SrMg2Cu2Sn2 (R-3m)

The starting structure is a calculated one from the Alexandria database (agm004549266).

How was it computed?
r2SCAN: meta-GGA DFT (our DFT code), gave the structure
PBEsol: plane-wave DFT (our DFT code), relaxed for itself
PET-MAD-S 1.6: machine-learned potential, relaxed for itself

Computing times, on virtual CPUs of a shared AMD EPYC server
Method | k-points | One run
r2SCAN (our DFT code) | 9×9×9 | 94 s on 1 CPU
r2SCAN (VASP) | 9×9×9 | not given
PBEsol (our DFT code) | 9×9×9 | 61 s on 1 CPU
r2SCAN+rVV10 (VASP) | 9×9×9 | not given
TM (VASP) | 9×9×9 | not given
HSE06 (our DFT code) | 9×9×9 | 53 s on 16 CPUs
PET-MAD-S 1.6 | n/a | under 1 s on 1 CPU
One run is the wall time to compute the 7-atom cell from scratch, at fixed geometry with those k-points, plus any analysis of its bands, orbitals and charges, which differs between methods.

The density of states is a broadened average over interpolated bands, and can be 20% or more from the value at the Fermi level itself.

Where are the atoms?
data_SrMg2Cu2Sn2
_symmetry_space_group_name_H-M 'R-3m'
_symmetry_Int_Tables_number 166
_cell_length_a 4.527
_cell_length_b 4.527
_cell_length_c 26.658
_cell_angle_alpha 90
_cell_angle_beta 90
_cell_angle_gamma 120
loop_
_atom_site_label
_atom_site_fract_x
_atom_site_fract_y
_atom_site_fract_z
Mg1 0 0 0.1359
Cu1 0 0 0.4315
Sr1 0 0 0
Sn1 0 0 0.2497

What does the calculation predict?
Property | r2SCAN | PBEsol | PET-MAD-S 1.6
Formation energy (eV/atom) | −0.338 | −0.318 | −0.346
Volume per atom (Å³) | 22.53 | 21.91 | 22.24
Bulk modulus (GPa) | n/a | 44 | 51
Density of states at E_F (states/eV per atom) | 0.22 | 0.24 | n/a
Shear modulus (GPa) | n/a | 36 | 34
Debye temperature from elasticity (K) | n/a | 300 | 294
Highest phonon at Γ (cm⁻¹) | n/a | 252 | 275

It has no band gap in r2SCAN. It has none in HSE06 either.

What is known of its stability?
At 0 K, PBEsol finds no imaginary vibration at the zone centre.